Relaxed structures: In4Al2As3Sb3

In In4Al2As3Sb3, every As atom was replaced by N or P. Each began in the structure of In4Al2As3Sb3, and the atoms and the lattice relaxed within its symmetry.

In4Al2As3Sb3 (P3m1), relaxed in PBE+D3 (CP2K):
{"group": "P3m1", "cell": {"a": 4.416, "c": 21.599}, "sites": [["Al", "1b", "1/3", "2/3", 0.3309], ["Al", "1c", "2/3", "1/3", 0.6785], ["As", "1a", 0, 0, 0.1182], ["As", "1b", "1/3", "2/3", 0.9553], ["As", "1c", "2/3", "1/3", 0.7926], ["In", "1a", 0, 0, 0.5068], ["In", "1a", 0, 0, 0.9947], ["In", "1b", "1/3", "2/3", 0.832], ["In", "1c", "2/3", "1/3", 0.1579], ["Sb", "1a", 0, 0, 0.638], ["Sb", "1b", "1/3", "2/3", 0.4548], ["Sb", "1c", "2/3", "1/3", 0.2905]]}

In4Al2N3Sb3 (P3m1), unstable to distortion according to a learned potential, relaxed in PBE+D3 (CP2K):
{"group": "P3m1", "cell": {"a": 3.974, "c": 20.093}, "sites": [["Al", "1b", "1/3", "2/3", 0.3178], ["Al", "1c", "2/3", "1/3", 0.7247], ["In", "1a", 0, 0, 0.5262], ["In", "1a", 0, 0, 0.9815], ["In", "1b", "1/3", "2/3", 0.8464], ["In", "1c", "2/3", "1/3", 0.1161], ["N", "1a", 0, 0, 0.0909], ["N", "1b", "1/3", "2/3", 0.9543], ["N", "1c", "2/3", "1/3", 0.8166], ["Sb", "1a", 0, 0, 0.664], ["Sb", "1b", "1/3", "2/3", 0.4507], ["Sb", "1c", "2/3", "1/3", 0.2608]]}

In4Al2P3Sb3 (P3m1), relaxed in PBE+D3 (CP2K):
{"group": "P3m1", "cell": {"a": 4.338, "c": 21.225}, "sites": [["Al", "1b", "1/3", "2/3", 0.3284], ["Al", "1c", "2/3", "1/3", 0.6858], ["In", "1a", 0, 0, 0.5097], ["In", "1a", 0, 0, 0.9922], ["In", "1b", "1/3", "2/3", 0.8341], ["In", "1c", "2/3", "1/3", 0.1509], ["P", "1a", 0, 0, 0.1138], ["P", "1b", "1/3", "2/3", 0.9554], ["P", "1c", "2/3", "1/3", 0.7972], ["Sb", "1a", 0, 0, 0.6427], ["Sb", "1b", "1/3", "2/3", 0.4543], ["Sb", "1c", "2/3", "1/3", 0.2856]]}

In4Al2P3Sb3 (P3m1), held on the lattice of In4Al2As3Sb3, relaxed in PBEsol (VASP):
{"group": "P3m1", "cell": {"a": 4.375, "c": 21.42}, "sites": [["Al", "1b", "1/3", "2/3", 0.3286], ["Al", "1c", "2/3", "1/3", 0.6857], ["In", "1a", 0, 0, 0.5092], ["In", "1a", 0, 0, 0.9925], ["In", "1b", "1/3", "2/3", 0.8347], ["In", "1c", "2/3", "1/3", 0.1507], ["P", "1a", 0, 0, 0.1135], ["P", "1b", "1/3", "2/3", 0.9554], ["P", "1c", "2/3", "1/3", 0.7972], ["Sb", "1a", 0, 0, 0.6421], ["Sb", "1b", "1/3", "2/3", 0.455], ["Sb", "1c", "2/3", "1/3", 0.2854]]}

In4Al2P3Sb3 (P3m1), held on the lattice of In4Al2As3Sb3, relaxed in PBE+D3 (CP2K):
{"group": "P3m1", "cell": {"a": 4.416, "c": 21.597}, "sites": [["Al", "1b", "1/3", "2/3", 0.3289], ["Al", "1c", "2/3", "1/3", 0.6857], ["In", "1a", 0, 0, 0.5094], ["In", "1a", 0, 0, 0.9922], ["In", "1b", "1/3", "2/3", 0.834], ["In", "1c", "2/3", "1/3", 0.1511], ["P", "1a", 0, 0, 0.1136], ["P", "1b", "1/3", "2/3", 0.9549], ["P", "1c", "2/3", "1/3", 0.7965], ["Sb", "1a", 0, 0, 0.6426], ["Sb", "1b", "1/3", "2/3", 0.4549], ["Sb", "1c", "2/3", "1/3", 0.2862]]}
